Relaxed structures: Sb2Te3

A uniaxial stress strained Sb2Te3 along [1-100]. Positive strain is tensile. The atoms and the rest of the lattice relaxed, so that the only stress is the imposed one.

Sb2Te3 (R-3m), relaxed in optB88-vdW (VASP):
{"group": "R-3m", "cell": {"a": 4.352, "c": 30.668}, "sites": [["Sb", "6c", 0, 0, 0.3985], ["Te", "3a", 0, 0, 0], ["Te", "6c", 0, 0, 0.2122]]}

Sb2Te3 (R-3m), -1.6% uniaxial strain along [1-100], relaxed in r2SCAN+D3(BJ) (our DFT code):
{"group": "C2/m", "cell": {"a": 7.295, "b": 4.298, "c": 10.639, "beta": 102.58}, "sites": [["Sb", "4i", 0.1028, 0.5, 0.8089], ["Te", "2a", 0, 0, 0], ["Te", "4i", 0.2154, 0, 0.6446]]}

Sb2Te3 (R-3m), -1.6% uniaxial strain along [1-100], relaxed in rVV10 (our DFT code):
{"group": "C2/m", "cell": {"a": 7.487, "b": 4.412, "c": 10.553, "beta": 103.08}, "sites": [["Sb", "4i", 0.101, 0.5, 0.803], ["Te", "2a", 0, 0, 0], ["Te", "4i", 0.2121, 0, 0.6348]]}

Sb2Te3 (R-3m), -1.6% uniaxial strain along [1-100], relaxed in optB88-vdW (VASP):
{"group": "C2/m", "cell": {"a": 7.417, "b": 4.369, "c": 10.563, "beta": 102.91}, "sites": [["Sb", "4i", 0.1017, 0.5, 0.805], ["Te", "2a", 0, 0, 0], ["Te", "4i", 0.2129, 0, 0.637]]}

Sb2Te3 (R-3m), -1.6% uniaxial strain along [1-100], relaxed in r2SCAN+rVV10 (VASP):
{"group": "C2/m", "cell": {"a": 7.309, "b": 4.307, "c": 10.662, "beta": 102.58}, "sites": [["Sb", "4i", 0.1029, 0.5, 0.8091], ["Te", "2a", 0, 0, 0], ["Te", "4i", 0.2154, 0, 0.6444]]}

Sb2Te3 (R-3m), -1.6% uniaxial strain along [1-100], relaxed in SCAN+rVV10 (VASP):
{"group": "C2/m", "cell": {"a": 7.317, "b": 4.311, "c": 10.461, "beta": 102.9}, "sites": [["Sb", "4i", 0.102, 0.5, 0.8066], ["Te", "2a", 0, 0, 0], ["Te", "4i", 0.2129, 0, 0.6379]]}

Sb2Te3 (R-3m), -1.6% uniaxial strain along [1-100], relaxed in HSE06+D3(BJ) (VASP):
{"group": "C2/m", "cell": {"a": 7.161, "b": 4.216, "c": 10.223, "beta": 102.91}, "sites": [["Sb", "4i", 0.1017, 0.5, 0.8043], ["Te", "2a", 0, 0, 0], ["Te", "4i", 0.2111, 0, 0.6336]]}

Sb2Te3 (R-3m), -1.6% uniaxial strain along [1-100], relaxed in LDA (CP2K):
{"group": "C2/m", "cell": {"a": 7.29, "b": 4.296, "c": 10.227, "beta": 103.18}, "sites": [["Sb", "4i", 0.101, 0.5, 0.8033], ["Te", "2a", 0, 0, 0], ["Te", "4i", 0.2108, 0, 0.6318]]}

Sb2Te3 (R-3m), -0.8% uniaxial strain along [1-100], relaxed in r2SCAN+D3(BJ) (our DFT code):
{"group": "C2/m", "cell": {"a": 7.354, "b": 4.289, "c": 10.624, "beta": 103.03}, "sites": [["Sb", "4i", 0.1028, 0.5, 0.8087], ["Te", "2a", 0, 0, 0], ["Te", "4i", 0.215, 0, 0.6444]]}

Sb2Te3 (R-3m), -0.8% uniaxial strain along [1-100], relaxed in rVV10 (our DFT code):
{"group": "C2/m", "cell": {"a": 7.548, "b": 4.402, "c": 10.538, "beta": 103.51}, "sites": [["Sb", "4i", 0.101, 0.5, 0.8029], ["Te", "2a", 0, 0, 0], ["Te", "4i", 0.2118, 0, 0.6347]]}

Sb2Te3 (R-3m), -0.8% uniaxial strain along [1-100], relaxed in optB88-vdW (VASP):
{"group": "C2/m", "cell": {"a": 7.477, "b": 4.36, "c": 10.547, "beta": 103.37}, "sites": [["Sb", "4i", 0.1016, 0.5, 0.8048], ["Te", "2a", 0, 0, 0], ["Te", "4i", 0.2125, 0, 0.6368]]}

Sb2Te3 (R-3m), -0.8% uniaxial strain along [1-100], relaxed in r2SCAN+rVV10 (VASP):
{"group": "C2/m", "cell": {"a": 7.369, "b": 4.297, "c": 10.647, "beta": 103.03}, "sites": [["Sb", "4i", 0.1029, 0.5, 0.8089], ["Te", "2a", 0, 0, 0], ["Te", "4i", 0.215, 0, 0.6442]]}

Sb2Te3 (R-3m), -0.8% uniaxial strain along [1-100], relaxed in SCAN+rVV10 (VASP):
{"group": "C2/m", "cell": {"a": 7.377, "b": 4.302, "c": 10.436, "beta": 103.38}, "sites": [["Sb", "4i", 0.1017, 0.5, 0.8062], ["Te", "2a", 0, 0, 0], ["Te", "4i", 0.2121, 0, 0.6373]]}

Sb2Te3 (R-3m), -0.8% uniaxial strain along [1-100], relaxed in HSE06+D3(BJ) (VASP):
{"group": "C2/m", "cell": {"a": 7.22, "b": 4.207, "c": 10.21, "beta": 103.33}, "sites": [["Sb", "4i", 0.1017, 0.5, 0.8043], ["Te", "2a", 0, 0, 0], ["Te", "4i", 0.2112, 0, 0.6336]]}

Sb2Te3 (R-3m), -0.8% uniaxial strain along [1-100], relaxed in LDA (CP2K):
{"group": "C2/m", "cell": {"a": 7.35, "b": 4.287, "c": 10.214, "beta": 103.61}, "sites": [["Sb", "4i", 0.1009, 0.5, 0.8032], ["Te", "2a", 0, 0, 0], ["Te", "4i", 0.2105, 0, 0.6316]]}

Sb2Te3 (R-3m), +0.8% uniaxial strain along [1-100], relaxed in r2SCAN+D3(BJ) (our DFT code):
{"group": "C2/m", "cell": {"a": 7.472, "b": 4.273, "c": 10.591, "beta": 103.88}, "sites": [["Sb", "4i", 0.103, 0.5, 0.8085], ["Te", "2a", 0, 0, 0], ["Te", "4i", 0.2145, 0, 0.6441]]}

Sb2Te3 (R-3m), +0.8% uniaxial strain along [1-100], relaxed in rVV10 (our DFT code):
{"group": "C2/m", "cell": {"a": 7.67, "b": 4.385, "c": 10.505, "beta": 104.36}, "sites": [["Sb", "4i", 0.1009, 0.5, 0.8026], ["Te", "2a", 0, 0, 0], ["Te", "4i", 0.2113, 0, 0.6343]]}

Sb2Te3 (R-3m), +0.8% uniaxial strain along [1-100], relaxed in optB88-vdW (VASP):
{"group": "C2/m", "cell": {"a": 7.597, "b": 4.344, "c": 10.506, "beta": 104.23}, "sites": [["Sb", "4i", 0.1015, 0.5, 0.8044], ["Te", "2a", 0, 0, 0], ["Te", "4i", 0.2119, 0, 0.6362]]}

Sb2Te3 (R-3m), +0.8% uniaxial strain along [1-100], relaxed in r2SCAN+rVV10 (VASP):
{"group": "C2/m", "cell": {"a": 7.487, "b": 4.281, "c": 10.61, "beta": 103.89}, "sites": [["Sb", "4i", 0.103, 0.5, 0.8086], ["Te", "2a", 0, 0, 0], ["Te", "4i", 0.2144, 0, 0.6438]]}

Sb2Te3 (R-3m), +0.8% uniaxial strain along [1-100], relaxed in SCAN+rVV10 (VASP):
{"group": "C2/m", "cell": {"a": 7.495, "b": 4.284, "c": 10.394, "beta": 104.21}, "sites": [["Sb", "4i", 0.1018, 0.5, 0.8057], ["Te", "2a", 0, 0, 0], ["Te", "4i", 0.2117, 0, 0.6364]]}

Sb2Te3 (R-3m), +0.8% uniaxial strain along [1-100], relaxed in HSE06+D3(BJ) (VASP):
{"group": "C2/m", "cell": {"a": 7.336, "b": 4.199, "c": 10.174, "beta": 104.17}, "sites": [["Sb", "4i", 0.1012, 0.5, 0.8042], ["Te", "2a", 0, 0, 0], ["Te", "4i", 0.2114, 0, 0.6334]]}

Sb2Te3 (R-3m), +0.8% uniaxial strain along [1-100], relaxed in LDA (CP2K):
{"group": "C2/m", "cell": {"a": 7.468, "b": 4.269, "c": 10.183, "beta": 104.42}, "sites": [["Sb", "4i", 0.101, 0.5, 0.8029], ["Te", "2a", 0, 0, 0], ["Te", "4i", 0.2102, 0, 0.6312]]}

Sb2Te3 (R-3m), +1.6% uniaxial strain along [1-100], relaxed in r2SCAN+D3(BJ) (our DFT code):
{"group": "C2/m", "cell": {"a": 7.531, "b": 4.266, "c": 10.57, "beta": 104.29}, "sites": [["Sb", "4i", 0.103, 0.5, 0.8083], ["Te", "2a", 0, 0, 0], ["Te", "4i", 0.2143, 0, 0.6438]]}

Sb2Te3 (R-3m), +1.6% uniaxial strain along [1-100], relaxed in rVV10 (our DFT code):
{"group": "C2/m", "cell": {"a": 7.73, "b": 4.377, "c": 10.487, "beta": 104.76}, "sites": [["Sb", "4i", 0.1009, 0.5, 0.8024], ["Te", "2a", 0, 0, 0], ["Te", "4i", 0.2111, 0, 0.6341]]}

Sb2Te3 (R-3m), +1.6% uniaxial strain along [1-100], relaxed in optB88-vdW (VASP):
{"group": "C2/m", "cell": {"a": 7.657, "b": 4.336, "c": 10.485, "beta": 104.65}, "sites": [["Sb", "4i", 0.1015, 0.5, 0.8042], ["Te", "2a", 0, 0, 0], ["Te", "4i", 0.2116, 0, 0.6359]]}

Sb2Te3 (R-3m), +1.6% uniaxial strain along [1-100], relaxed in r2SCAN+rVV10 (VASP):
{"group": "C2/m", "cell": {"a": 7.547, "b": 4.274, "c": 10.589, "beta": 104.3}, "sites": [["Sb", "4i", 0.103, 0.5, 0.8084], ["Te", "2a", 0, 0, 0], ["Te", "4i", 0.2142, 0, 0.6435]]}

Sb2Te3 (R-3m), +1.6% uniaxial strain along [1-100], relaxed in SCAN+rVV10 (VASP):
{"group": "C2/m", "cell": {"a": 7.555, "b": 4.277, "c": 10.371, "beta": 104.62}, "sites": [["Sb", "4i", 0.1019, 0.5, 0.8055], ["Te", "2a", 0, 0, 0], ["Te", "4i", 0.2114, 0, 0.636]]}

Sb2Te3 (R-3m), +1.6% uniaxial strain along [1-100], relaxed in LDA (CP2K):
{"group": "C2/m", "cell": {"a": 7.527, "b": 4.261, "c": 10.168, "beta": 104.82}, "sites": [["Sb", "4i", 0.101, 0.5, 0.8027], ["Te", "2a", 0, 0, 0], ["Te", "4i", 0.21, 0, 0.631]]}

Sb2Te3 (R-3m), +1.6% uniaxial strain along [1-100], other dimensions held, relaxed in r2SCAN+D3(BJ) (our DFT code):
{"group": "C2/m", "cell": {"a": 7.532, "b": 4.28, "c": 10.62, "beta": 103.67}, "sites": [["Sb", "4i", 0.1051, 0.5, 0.8095], ["Te", "2a", 0, 0, 0], ["Te", "4i", 0.2183, 0, 0.6461]]}

Sb2Te3 (R-3m), +1.6% uniaxial strain along [1-100], other dimensions held, relaxed in rVV10 (our DFT code):
{"group": "C2/m", "cell": {"a": 7.731, "b": 4.393, "c": 10.532, "beta": 104.16}, "sites": [["Sb", "4i", 0.1023, 0.5, 0.8031], ["Te", "2a", 0, 0, 0], ["Te", "4i", 0.2141, 0, 0.6359]]}

Sb2Te3 (R-3m), +1.6% uniaxial strain along [1-100], other dimensions held, relaxed in optB88-vdW (VASP):
{"group": "C2/m", "cell": {"a": 7.658, "b": 4.351, "c": 10.538, "beta": 104.02}, "sites": [["Sb", "4i", 0.1032, 0.5, 0.8052], ["Te", "2a", 0, 0, 0], ["Te", "4i", 0.2152, 0, 0.6382]]}

Sb2Te3 (R-3m), +1.6% uniaxial strain along [1-100], other dimensions held, relaxed in r2SCAN+rVV10 (VASP):
{"group": "C2/m", "cell": {"a": 7.547, "b": 4.289, "c": 10.638, "beta": 103.68}, "sites": [["Sb", "4i", 0.1051, 0.5, 0.8095], ["Te", "2a", 0, 0, 0], ["Te", "4i", 0.2182, 0, 0.6458]]}

Sb2Te3 (R-3m), +1.6% uniaxial strain along [1-100], other dimensions held, relaxed in SCAN+rVV10 (VASP):
{"group": "C2/m", "cell": {"a": 7.555, "b": 4.293, "c": 10.424, "beta": 103.98}, "sites": [["Sb", "4i", 0.1039, 0.5, 0.8066], ["Te", "2a", 0, 0, 0], ["Te", "4i", 0.2154, 0, 0.6387]]}

Sb2Te3 (R-3m), +1.6% uniaxial strain along [1-100], other dimensions held, relaxed in HSE06+D3(BJ) (VASP):
{"group": "C2/m", "cell": {"a": 7.394, "b": 4.202, "c": 10.201, "beta": 103.98}, "sites": [["Sb", "4i", 0.1027, 0.5, 0.8047], ["Te", "2a", 0, 0, 0], ["Te", "4i", 0.2148, 0, 0.635]]}

Sb2Te3 (R-3m), +1.6% uniaxial strain along [1-100], other dimensions held, relaxed in LDA (CP2K):
{"group": "C2/m", "cell": {"a": 7.527, "b": 4.277, "c": 10.21, "beta": 104.23}, "sites": [["Sb", "4i", 0.1024, 0.5, 0.8035], ["Te", "2a", 0, 0, 0], ["Te", "4i", 0.213, 0, 0.6329]]}
